Relaxed structures: SnSiO4

One point defect at a time was put into SnSiO4: O vacancy (4-fold site); Sn vacancy; O interstitial. The perfect cell has 24 atoms. Its lattice was held, and the atoms relaxed.

A neutral Sn vacancy in SnSiO4 (Cmmm), 24-atom cell, spin-polarized, relaxed in r2SCAN:
{"group": "Immm", "cell": {"a": 6.251, "b": 6.422, "c": 11.778}, "sites": [["O", "4g", 0, 0.3777, 0], ["O", "4h", 0, 0.3204, 0.5], ["O", "8l", 0, 0.3194, 0.2501], ["O", "8m", 0.2157, 0, 0.3684], ["O", "8m", 0.2323, 0, 0.1187], ["Si", "4j", 0, 0.5, 0.1426], ["Si", "4j", 0, 0.5, 0.3789], ["Sn", "2c", 0, 0, 0.5], ["Sn", "4i", 0, 0, 0.2326]]}

A neutral O interstitial in SnSiO4 (Cmmm), 24-atom cell, relaxed in r2SCAN:
25
Lattice="6.2506 0 0 0 -6.4221 0 -3.1253 3.211 -5.8892" pbc="T T T"
O -0.036 -2.215 -5.869
O 3.089 -1.145 -5.869
Sn -0.036 -0.212 -5.869
O 3.089 1.133 -5.869
Sn 3.089 3.2 -5.869
O -0.416 1.89 -5.265
O 1.682 -3.212 -4.398
O -1.399 -0.164 -4.382
O 1.343 -0.024 -4.437
Si 3.112 -0.024 -4.439
O -1.854 -3.038 -4.323
Si -0.078 -3.162 -4.239
O 3.063 -1.094 -2.995
O 3.084 1.175 -2.996
O -0.01 -4.305 -2.854
Sn 3.035 -3.145 -2.901
O -0.031 -2.036 -2.853
Sn 0.018 0.066 -2.948
Si 3.131 0.049 -1.61
O 4.452 -3.375 -1.468
O 1.371 0 -1.452
O 4.907 0.173 -1.527
Si -0.059 -3.235 -1.41
O 1.71 -3.235 -1.412
O 3.469 -1.321 -0.584
